Crystal record: Hf4O7Te (Pmm2)

This crystal was built from Zr4O7S (Pmm2; itself made from ZrO2 by substitution) by replacing S by Te, then replacing Zr by Hf.

Structure relaxed by PBEsol in a DFT program. Also run on that structure: r2SCAN. Relaxed separately: the machine-learned potential MACE-MPA-0.

Computing times, on virtual CPUs of a shared Intel Xeon (Granite Rapids) server
Method | k-points | One run
PBEsol | 8×9×3 | 3 min on 1 CPU
r2SCAN | 8×9×3 | 2.1 min on 1 CPU
MACE-MPA-0 | n/a | under 1 s on 1 CPU
One run is the wall time to compute the 12-atom cell from scratch, at fixed geometry with those k-points, plus any analysis of its bands, orbitals and charges, which differs between methods.

A machine-learned potential finds that this structure, once disturbed, distorts and gains at least 21 meV per atom. Spin-orbit coupling is left out of the properties listed below, though the crystal holds Te.

data_Hf4O7Te
_symmetry_space_group_name_H-M 'Pmm2'
_symmetry_Int_Tables_number 25
_cell_length_a 3.469
_cell_length_b 3.753
_cell_length_c 12.817
_cell_angle_alpha 90
_cell_angle_beta 90
_cell_angle_gamma 90
loop_
_atom_site_label
_atom_site_fract_x
_atom_site_fract_y
_atom_site_fract_z
O1 0.5 0 0.8037
O2 0.5 0 0.6065
O3 0 0.5 0.6526
O4 0 0.5 0.8627
O5 0.5 0 0.4036
O6 0.5 0 0.0056
O7 0 0.5 0.4514
Te1 0 0.5 0.1756
Hf1 0 0 0.9326
Hf2 0.5 0.5 0.7369
Hf3 0 0 0.5282
Hf4 0.5 0.5 0.3405

Band gap (eV): PBEsol gives 0.03, r2SCAN gives 0.28
Formation energy (eV/atom): PBEsol gives −3.049, MACE-MPA-0 gives −3.242
Volume per atom (Å³): PBEsol gives 13.91, MACE-MPA-0 gives 14.81

At 0 K, MACE-MPA-0 finds it unstable, with imaginary vibration at the zone centre (down to 106i cm⁻¹).